Computed properties of In2Pd3SnSb3 (Cm)

In2Pd3SnSb3 was built from In2Au3SnSb3 (Cm; itself made from AuIn2 by substitution) by replacing Au by Pd.

GPAW relaxed the cell in PBEsol, with GPAW's PBE PAW data sets, plane waves to 600 eV, Gaussian smearing of 0.1 eV.

Computing times, on virtual CPUs of a shared Intel Xeon server
Method | k-points | One run
PBEsol (GPAW) | 6×6×5 | 4.5 min on 8 CPUs
PBEsol+DMFT (w2dynamics) | 8×6×8 | not given
One run is the wall time to compute the 9-atom cell from scratch, at fixed geometry with those k-points, plus any analysis of its bands, orbitals and charges, which differs between methods. DMFT's k-points and times are for primitive cells, which can have fewer atoms, and one run covers its bands and all the iterations of its loop.

In a related crystal, the density of states at E_F still moved on a denser k-mesh. The density of states is a broadened average over interpolated bands, and can be 20% or more from the value at the Fermi level itself.

Formation energy (eV/atom): PBEsol gives −0.367
Volume per atom (Å³): PBEsol gives 22.37
Density of states at E_F (states/eV per atom): PBEsol gives 0.43

It has no band gap in PBEsol. The machine-learned potential PET-OMat-S has no result, as it relaxes the parent to another structure. Dynamical mean-field theory (PBEsol+DMFT in w2dynamics; U = 5.1 eV and J = 0.7 eV on Pd d; a static U of 2 eV on Sb p) describes the paramagnet at 600 K. Such results depend on U and J, and some true Mott insulators stay metals. The paramagnet is a Fermi liquid. It has a mass enhancement of 1.0 and no large unscreened d moment.

{"space_group": "Cm (No. 8)", "abc_angstrom": [15.201, 4.492, 6.425], "angles": [90, 113.38, 90], "sites": [["In", "2a", 0.1719, 0, 0.4215], ["In", "2a", 0.829, 0, 0.5766], ["Sn", "2a", 0.1671, 0, 0.9287], ["Sb", "2a", 0.5102, 0, 0.2632], ["Sb", "2a", 0.8291, 0, 0.0679], ["Sb", "2a", 0.4923, 0, 0.7406], ["Pd", "2a", 0.9992, 0, 0.0013], ["Pd", "2a", 0.6656, 0, 0.6744], ["Pd", "2a", 0.3355, 0, 0.3257]]}